Relaxed structures: HfTa2Ge6

Biaxial strain was applied to HfTa2Ge6 in the (100) plane. Positive strain is tensile. Indices refer to the conventional cell of the ordered crystal (C222). On the hexagonal axes of the simpler crystal in which Hf and Ta aren't told apart, (100) is of the type {11-20}. The atoms and the rest of the lattice relaxed, so that the only stress is the imposed one.

HfTa2Ge6 (C222), -1% biaxial strain in the (100) plane, relaxed in r2SCAN (VASP):
{"group": "C222", "cell": {"a": 5.034, "b": 8.554, "c": 6.764}, "sites": [["Ge", "4h", 0, 0.16, 0.5], ["Ge", "8l", 0.2459, 0.0832, 0.1634], ["Hf", "2c", 0, 0.5, 0.5], ["Ta", "4k", 0.25, 0.25, 0.8314]]}

HfTa2Ge6 (C222), -1% biaxial strain in the (100) plane, relaxed in PBEsol (GPAW):
{"group": "C222", "cell": {"a": 5.003, "b": 8.51, "c": 6.758}, "sites": [["Ge", "4h", 0, 0.1611, 0.5], ["Ge", "8l", 0.2464, 0.0833, 0.1636], ["Hf", "2c", 0, 0.5, 0.5], ["Ta", "4k", 0.25, 0.25, 0.8316]]}

HfTa2Ge6 (C222), -2% biaxial strain in the (100) plane, relaxed in r2SCAN (VASP):
{"group": "C222", "cell": {"a": 5.058, "b": 8.468, "c": 6.695}, "sites": [["Ge", "4h", 0, 0.1599, 0.5], ["Ge", "8l", 0.2453, 0.0831, 0.1638], ["Hf", "2c", 0, 0.5, 0.5], ["Ta", "4k", 0.25, 0.25, 0.8307]]}

HfTa2Ge6 (C222), -2% biaxial strain in the (100) plane, relaxed in PBEsol (GPAW):
{"group": "C222", "cell": {"a": 5.026, "b": 8.425, "c": 6.69}, "sites": [["Ge", "4h", 0, 0.1609, 0.5], ["Ge", "8l", 0.2458, 0.0833, 0.1639], ["Hf", "2c", 0, 0.5, 0.5], ["Ta", "4k", 0.25, 0.25, 0.8308]]}

HfTa2Ge6 (C222), -3% biaxial strain in the (100) plane, relaxed in r2SCAN (VASP):
{"group": "C222", "cell": {"a": 5.084, "b": 8.381, "c": 6.627}, "sites": [["Ge", "4h", 0, 0.1599, 0.5], ["Ge", "8l", 0.2446, 0.083, 0.1641], ["Hf", "2c", 0, 0.5, 0.5], ["Ta", "4k", 0.25, 0.25, 0.83]]}

HfTa2Ge6 (C222), -3% biaxial strain in the (100) plane, relaxed in PBEsol (GPAW):
{"group": "C222", "cell": {"a": 5.052, "b": 8.339, "c": 6.622}, "sites": [["Ge", "4h", 0, 0.1608, 0.5], ["Ge", "8l", 0.2453, 0.0832, 0.1643], ["Hf", "2c", 0, 0.5, 0.5], ["Ta", "4k", 0.25, 0.25, 0.83]]}

HfTa2Ge6 (C222), -3% biaxial strain in the (100) plane, other dimensions held, relaxed in r2SCAN (VASP):
{"group": "C222", "cell": {"a": 5.012, "b": 8.381, "c": 6.627}, "sites": [["Ge", "4h", 0, 0.1598, 0.5], ["Ge", "8l", 0.245, 0.083, 0.1641], ["Hf", "2c", 0, 0.5, 0.5], ["Ta", "4k", 0.25, 0.25, 0.8307]]}

HfTa2Ge6 (C222), -3% biaxial strain in the (100) plane, other dimensions held, relaxed in PBEsol (GPAW):
{"group": "C222", "cell": {"a": 4.982, "b": 8.339, "c": 6.622}, "sites": [["Ge", "4h", 0, 0.1608, 0.5], ["Ge", "8l", 0.2456, 0.0832, 0.1642], ["Hf", "2c", 0, 0.5, 0.5], ["Ta", "4k", 0.25, 0.25, 0.8308]]}
